Relaxed structures: CaZnTeO5

In CaZnTeO5, one Zn atom in 4 was replaced by Ga or Cd. All runs used one cell of 32 atoms, in which the atoms and the lattice relaxed.

Ga substituting for Zn in CaZnTeO5 (C2/c), 1 in 4, relaxed in r2SCAN:
32
Lattice="-6.7097 0 -0.0735 0.1935 -4.6079 6.7695 0.1935 4.6079 6.7695" pbc="T T T"
O -0.729 -0.67 1.694
O -1.974 1.815 2.746
O -3.373 -0.417 2.787
Te -1.607 0.012 3.357
O -6.508 0.485 3.896
O -1.19 -1.785 3.987
Zn -2.371 -2.869 5.05
Ca -5.726 -1.561 5.013
O -2.371 0.672 5.05
Ga -5.726 1.731 5.013
Ca -2.371 3.072 5.05
O -3.552 -1.785 6.112
O -4.944 0.485 6.129
O -0.162 2.775 6.08
O -1.579 -4.2 6.227
Te -6.499 -4.602 6.694
Te -3.135 0.012 6.742
O -4.716 4.15 7.186
O -6.103 -2.81 7.3
O -1.369 -0.417 7.312
O -2.768 1.815 7.354
Ca -3.884 -3.079 8.289
O -4.013 -0.67 8.405
Zn -3.982 2.854 8.415
Zn -0.567 -1.754 8.454
Ca -0.665 1.529 8.58
O -5.156 1.798 9.495
O 0.168 -0.457 9.682
Te -4.759 0.006 10.101
O -2.97 0.408 10.641
O -4.386 -1.832 10.788
O -5.532 0.68 11.782

Ga substituting for Zn in CaZnTeO5 (C2/c), 1 in 4, relaxed in PBEsol:
32
Lattice="-6.731 0 -0.0449 0.1653 -4.6021 6.7691 0.1653 4.6021 6.7691" pbc="T T T"
O -0.741 -0.685 1.698
O -3.404 -0.404 2.785
O -1.997 1.83 2.757
Te -1.628 0.011 3.362
O -6.539 0.465 3.931
O -1.207 -1.801 3.987
O -4.6 2.758 4.039
Ca -5.766 -1.563 5.038
Ga -5.766 1.733 5.038
Zn -2.4 -2.854 5.06
O -2.4 0.685 5.06
Ca -2.4 3.065 5.06
O -3.593 -1.801 6.133
O -4.992 0.465 6.144
O -0.2 2.758 6.081
O -1.62 -4.202 6.221
Te -6.55 -4.594 6.722
Te -3.172 0.011 6.758
O -4.757 4.155 7.22
O -6.148 -2.786 7.323
O -1.396 -0.404 7.335
O -2.803 1.83 7.363
Ca -3.935 -3.071 8.305
O -4.059 -0.685 8.422
Zn -4.03 2.839 8.432
Zn -0.605 -1.763 8.457
Ca -0.7 1.531 8.584
O -5.218 1.817 9.521
O 0.121 -0.447 9.669
Te -4.816 0.008 10.122
O -3.015 0.4 10.668
O -5.6 0.697 11.807

Cd substituting for Zn in CaZnTeO5 (C2/c), 1 in 4, relaxed in r2SCAN (doubtful):
32
Lattice="-6.7699 0 -0.0229 0.1453 -4.6554 6.7877 0.1453 4.6554 6.7877" pbc="T T T"
O -5.064 -0.411 0.593
O -0.878 -0.601 1.681
O -3.401 -0.362 2.769
O -1.921 1.823 2.848
Te -1.643 -0.017 3.378
O -1.332 -1.857 3.888
O -6.647 0.244 3.926
Zn -2.43 -2.856 5.082
Ca -5.815 -1.66 5.071
O -2.43 0.615 5.082
Cd -5.815 1.806 5.071
Ca -2.43 3.083 5.082
O -1.613 -4.204 6.182
O -4.982 0.244 6.216
O -3.527 -1.857 6.277
O -0.34 2.878 6.32
Te 0.112 -4.632 6.809
Te -3.216 -0.017 6.787
O -6.268 -2.821 7.326
O -2.939 1.823 7.317
O -1.459 -0.362 7.395
Ca -4.011 -3.03 8.43
Zn -0.656 -1.762 8.477
O -3.981 -0.601 8.484
Ca -0.703 1.626 8.522
Zn -4.058 2.894 8.476
O 0.204 -0.411 9.572
O -5.216 1.834 9.604
Te -4.826 0.023 10.143
O -4.374 -1.777 10.632
O -3.101 0.451 10.77
O -5.669 0.582 11.859

Cd substituting for Zn in CaZnTeO5 (C2/c), 1 in 4, relaxed in PBEsol:
32
Lattice="-6.8251 0 0.0224 0.1011 -4.6408 6.7776 0.1011 4.6408 6.7776" pbc="T T T"
O -5.109 -0.388 0.657
O -0.893 -0.607 1.687
O -3.443 -0.343 2.758
O -1.954 1.843 2.867
Te -1.68 -0.015 3.386
O -1.372 -1.877 3.88
O -6.737 0.231 4.007
Zn -2.484 -2.836 5.092
Ca -5.896 -1.667 5.103
O -2.484 0.626 5.092
Cd -5.896 1.822 5.103
Ca -2.484 3.056 5.092
O -5.056 0.231 6.198
O -3.595 -1.877 6.303
O -0.38 2.838 6.331
Te 0.068 -4.619 6.8
Te -3.288 -0.015 6.797
O -6.373 -2.786 7.345
O -3.013 1.843 7.316
O -1.525 -0.343 7.425
Ca -4.104 -3.008 8.447
Zn -0.719 -1.768 8.47
O -4.075 -0.607 8.496
Ca -0.762 1.633 8.514
Zn -4.147 2.873 8.491
O 0.142 -0.388 9.526
O -5.318 1.854 9.638
Te -4.934 0.022 10.161
O -4.486 -1.803 10.63
O -3.203 0.424 10.811
O -5.795 0.586 11.88
O -1.562 0.424 12.928

Cd substituting for Zn in CaZnTeO5 (C2/c), 1 in 4, relaxed in HSE06:
32
Lattice="-7.0578 0 0.0588 0.0698 -4.6108 6.7226 0.0698 4.6108 6.7226" pbc="T T T"
O -5.397 -0.333 0.786
O -0.923 -0.499 1.679
O -3.474 -0.269 2.642
O -1.944 1.856 2.937
Te -1.763 -0.012 3.365
O -1.558 -1.884 3.767
O -0.054 0.161 4.081
Zn -2.594 -2.844 5.064
Ca -6.123 -1.705 5.093
O -2.594 0.527 5.064
Cd -6.123 1.772 5.093
Ca -2.594 2.987 5.064
O -5.135 0.161 6.047
O -0.341 2.796 6.335
O -3.631 -1.884 6.361
Te 0.035 -4.592 6.74
Te -3.426 -0.012 6.763
O -3.245 1.856 7.191
O -6.713 -2.749 7.256
O -1.715 -0.269 7.486
Ca -4.32 -2.945 8.404
Zn -0.794 -1.727 8.406
O -4.266 -0.499 8.449
Ca -0.798 1.666 8.447
Zn -4.324 2.884 8.445
O -6.849 -0.333 9.401
O -5.464 1.861 9.653
Te -5.153 0.019 10.111
O -4.778 -1.815 10.515
O -3.482 0.363 10.865
O -6.053 0.487 11.816
O -1.567 0.363 12.708
